Relaxed structures: MnN4H8Cl2

One point defect at a time was put into MnN4H8Cl2: N vacancy; Cl-on-N antisite; Mn-on-Cl antisite. The perfect cell has 30 atoms. Its lattice was held, and the atoms relaxed.

A neutral Mn-on-Cl antisite in MnN4H8Cl2 (C2/m), 30-atom cell, spin-polarized, relaxed in HSE06:
30
Lattice="3.4428 -4.1421 4.2006 3.4428 4.1421 4.2006 -5.6737 4.1421 4.1187" pbc="T T T"
N 0.083 1.517 1.668
H -1.877 1.416 1.905
H 0.865 -1.222 2.261
H 0.865 1.222 2.261
N -1.072 1.577 2.507
H -1.163 2.503 2.924
Cl 0.881 4.142 4.194
Mn 1.62 0 4.506
H -1.08 2.546 5.372
H 3.755 -1.699 5.5
H 3.755 1.699 5.5
N -1.177 1.617 5.779
N 3.525 2.625 5.869
H 1.566 2.726 6.105
H -0.366 1.45 6.371
N -2.311 1.576 6.646
N 2.371 2.565 6.708
H -2.501 2.508 7.034
H -2.501 5.776 7.034
H 2.28 1.64 7.124
Cl 0.333 0 8.21
Cl -0.313 4.142 8.341
Mn 2.24 4.142 8.366
H 2.363 1.596 9.573
N 2.266 2.525 9.98
H 0.337 2.817 10.261
H 0.337 5.467 10.261
H 3.077 2.692 10.572
N 1.131 2.566 10.847
Mn 1.217 4.142 12.48

A neutral Mn-on-Cl antisite in MnN4H8Cl2 (C2/m), 30-atom cell, spin-polarized, relaxed in PBEsol:
30
Lattice="3.3274 -4.0129 4.0876 3.3274 4.0129 4.0876 -5.5427 4.0129 4.0575" pbc="T T T"
N 0.082 1.486 1.619
H -1.889 1.357 1.848
H 0.868 -1.162 2.232
H 0.868 1.162 2.232
N -1.078 1.542 2.464
H -1.186 2.487 2.875
Cl 0.764 4.013 4.1
Mn 1.493 0 4.418
H -0.998 2.507 5.239
H 3.646 -1.581 5.344
H 3.646 1.581 5.344
N -1.137 1.569 5.651
N 3.41 2.527 5.707
H 1.438 2.656 5.936
H -0.334 1.366 6.272
N -2.292 1.557 6.506
N 2.25 2.471 6.552
H -2.469 2.505 6.905
H -2.469 5.52 6.905
H 2.142 1.526 6.962
Cl 0.326 0 8.048
Cl -0.416 4.013 8.164
Mn 2.119 4.013 8.158
H 2.329 1.506 9.327
N 2.191 2.444 9.739
H 0.237 2.693 9.981
H 0.237 5.333 9.981
H 2.993 2.647 10.36
N 1.036 2.456 10.594
Mn 1.093 4.013 12.188

A neutral Mn-on-Cl antisite in MnN4H8Cl2 (C2/m), 30-atom cell, spin-polarized, relaxed in r2SCAN:
30
Lattice="3.322 -4.045 4.0647 3.322 4.045 4.0647 -5.69 4.045 4.162" pbc="T T T"
N 0.07 1.489 1.644
H -1.899 1.409 1.893
H 0.845 -1.161 2.246
H 0.845 1.161 2.246
N -1.092 1.554 2.5
H -1.162 2.484 2.917
Mn 1.504 0 4.482
H -1.206 2.556 5.291
H 3.631 -1.618 5.372
H 3.631 1.618 5.372
N -1.279 1.627 5.708
N 3.392 2.556 5.708
H 1.423 2.636 5.958
H -0.484 1.503 6.333
N -2.443 1.579 6.564
N 2.23 2.491 6.564
H -2.641 2.518 6.943
H -2.641 5.572 6.943
H 2.16 1.561 6.982
Cl 0.19 0 8.141
Cl 4.075 0 8.084
Cl -0.486 4.045 8.098
Mn 2.071 4.045 8.212
H 2.116 1.489 9.356
N 2.043 2.418 9.773
H 0.104 2.709 10.013
H 0.104 5.381 10.013
H 2.838 2.542 10.398
N 0.879 2.466 10.629
Mn 0.95 4.045 12.232
